Trigonal Pb4Zn4Se7Te from first principles

This crystal was modelled from Cd4Zn4Se7Te (P3m1; itself made from CdSe by substitution) by replacing Cd by Pb.

r2SCAN: meta-GGA DFT (VASP), gave the structure
G0W0@r2SCAN: many-body GW (VASP), at the r2SCAN geometry

Computing times, on virtual CPUs of a shared AMD EPYC server
Method | k-points | One run
r2SCAN (VASP) | 7×7×1 | not given
r2SCAN (GPAW) | 7×7×1 | 21 min on 8 CPUs
rSCAN (VASP) | 7×7×1 | not given
r2SCAN0 (VASP) | 4×4×1 | not given
HSE06 (VASP) | 4×4×1 | not given
G0W0@r2SCAN (VASP) | 3×3×1 | not given
One run is the wall time to compute the 16-atom cell from scratch, at fixed geometry with those k-points, plus any analysis of its bands, orbitals and charges, which differs between methods.

An atom moved by 0.9 Å as the cell relaxed, so its bonds may not be those that it was built with. A machine-learned potential finds that this structure, once disturbed, distorts and gains at least 55 meV per atom. The G0W0@r2SCAN k-mesh misses a band edge, which was reached by a step of 0.25 eV along the r2SCAN bands. Spin-orbit coupling is left out of the properties listed below, though the crystal holds Pb and Te.

Trigonal, P3m1 (No. 156), with a = 4.117 Å, c = 33.043 Å
Zn 1b (1/3, 2/3, 0.0918), 1b (1/3, 2/3, 0.6486), 1b (1/3, 2/3, 0.8970), 1a (0, 0, 0.9944)
Se 1b (1/3, 2/3, 0.1701), 1a (0, 0, 0.0731), 1a (0, 0, 0.3177), 1b (1/3, 2/3, 0.7265), 1a (0, 0, 0.6286), 1b (1/3, 2/3, 0.9753), 1a (0, 0, 0.8765)
Pb 1a (0, 0, 0.2168), 1b (1/3, 2/3, 0.3646), 1a (0, 0, 0.5262), 1a (0, 0, 0.7735)
Te 1b (1/3, 2/3, 0.4710)

At 0 K, the machine-learned potential PET-OMat-S finds a vibration that is very soft or unstable.

Band gap (eV): r2SCAN gives 0.13, G0W0@r2SCAN gives 0.40
Formation energy (eV/atom): r2SCAN gives −0.584
Volume per atom (Å³): r2SCAN gives 30.31

r2SCAN0 typically makes a semiconductor's gap 0.7 eV too wide. The hybrid r2SCAN0 in the program VASP disagrees on the band gap, giving 1.09 eV. Local-orbital BLYP in the program SIESTA disagrees on the volume per atom, giving 33.01 Å³.